CaSrO4 (I422)

CaSrO4 was derived from BaSrO4 (I422; itself made from SrS2 by substitution) by replacing Ba by Ca.

How was it computed?
The geometry is from PBEsol (GPAW, 800 eV cutoff) under symmetry constraints. Single-point runs followed with G0W0@PBE (VASP). Values from the machine-learned potential MACE-MPA-0 follow a separate relaxation.

Computing times, on virtual CPUs of a shared Intel Xeon (Granite Rapids) server
Method | k-points | One run
PBEsol (GPAW) | 7×7×7 | not given
r2SCAN (our DFT code) | 7×7×7 | 61 s on 1 CPU
HSE06 (our DFT code) | 4×4×4 | 92 s on 1 CPU
G0W0@PBE (VASP) | 3×3×3 | not given
MACE-MPA-0 | n/a | under 1 s on 1 CPU
One run is the wall time to compute the 6-atom cell from scratch, at fixed geometry with those k-points, plus any analysis of its bands, orbitals and charges, which differs between methods.

The G0W0@PBE k-mesh misses a band edge, which was reached by a step of 0.09 eV along the PBEsol bands. In PBEsol, the conduction edge lies off the points of symmetry and was only roughly located, which at times puts the electron mass 10% or more off.

Where are the atoms?
The crystal is tetragonal (I422). Its primitive cell in JSON:
{"lattice_angstrom": [[-2.4289, 2.4289, 3.1592], [2.4289, -2.4289, 3.1592], [2.4289, 2.4289, -3.1592]], "species": ["O", "O", "O", "O", "Sr", "Ca"], "fractional": [[0.1419, 0.6419, 0.2837], [0.6419, 0.3581, 0.5], [0.3581, 0.8581, 0.7163], [0.8581, 0.1419, 0.5], [0.5, 0.5, 0.0], [0.0, 0.0, 0.0]]}

What does the calculation predict?
Band gap (eV): PBEsol gives 2.65, G0W0@PBE gives 5.06
Formation energy (eV/atom): PBEsol gives −1.871, MACE-MPA-0 gives −1.949
Volume per atom (Å³): PBEsol gives 12.43, MACE-MPA-0 gives 13.09
Bulk modulus (GPa): MACE-MPA-0 gives 94
Harmonic-mean electron mass (m_e): PBEsol gives 0.742

In PBEsol the gap is indirect; the valence edge is mainly O p.

What is known of its stability?
At 0 K, PBEsol in the program Quantum ESPRESSO finds no imaginary vibration at the zone centre.